Computed properties of Ta3WCo8 (R3m)

The starting structure is that of TaCo2 (Fd-3m), with 1/4 of the Ta replaced by W in one ordered arrangement.

Structure relaxed by PBEsol in the program GPAW. Also run on that structure: SCAN+rVV10 (VASP) and optB86b-vdW (VASP). Relaxed separately: r2SCAN (VASP).

Computing times, on virtual CPUs of a shared AMD EPYC server
Method | k-points | One run
PBEsol (GPAW) | 7×7×7 | 35 min on 8 CPUs
optB86b-vdW (VASP) | 7×7×7 | not given
r2SCAN (VASP) | 7×7×7 | not given
SCAN+rVV10 (VASP) | 7×7×7 | not given
One run is the wall time to compute the 12-atom cell from scratch, at fixed geometry with those k-points, plus any analysis of its bands, orbitals and charges, which differs between methods.

SCAN+rVV10 is the meta-GGA SCAN with nonlocal correlation for dispersion forces. The density of states is a broadened average over interpolated bands, and can be 20% or more from the value at the Fermi level itself. The spins were started parallel.

The crystal is trigonal (R3m). Its primitive cell in extended XYZ format, in Å:
12
Lattice="2.3442 4.0603 0 -2.3442 4.0603 0 0 -2.7069 7.655" pbc="T T T"
Co 1.167 4.74 2.401
Co 0 5.414 0.489
Co -1.167 4.74 2.401
Co 0 6.762 2.401
Co -1.168 3.381 6.226
Co 0 0 4.316
Co 1.168 3.381 6.226
Co 0 1.359 6.226
Ta 0 0 0.084
Ta 0 5.414 4.816
Ta 0 2.707 3.727
W 0 2.707 0.875

Formation energy (eV/atom): PBEsol gives −0.199
Spin moment per atom (μB): PBEsol gives 0.16, r2SCAN gives 1.11, SCAN+rVV10 gives 0.99, optB86b-vdW gives 0.06
Volume per atom (Å³): PBEsol gives 12.14
Density of states within 0.4 eV of E_F (states/eV per atom): PBEsol gives 1.46, r2SCAN gives 1.00, SCAN+rVV10 gives 1.05, optB86b-vdW gives 1.48

It has no band gap in PBEsol, and the states at the Fermi level are mainly Co d.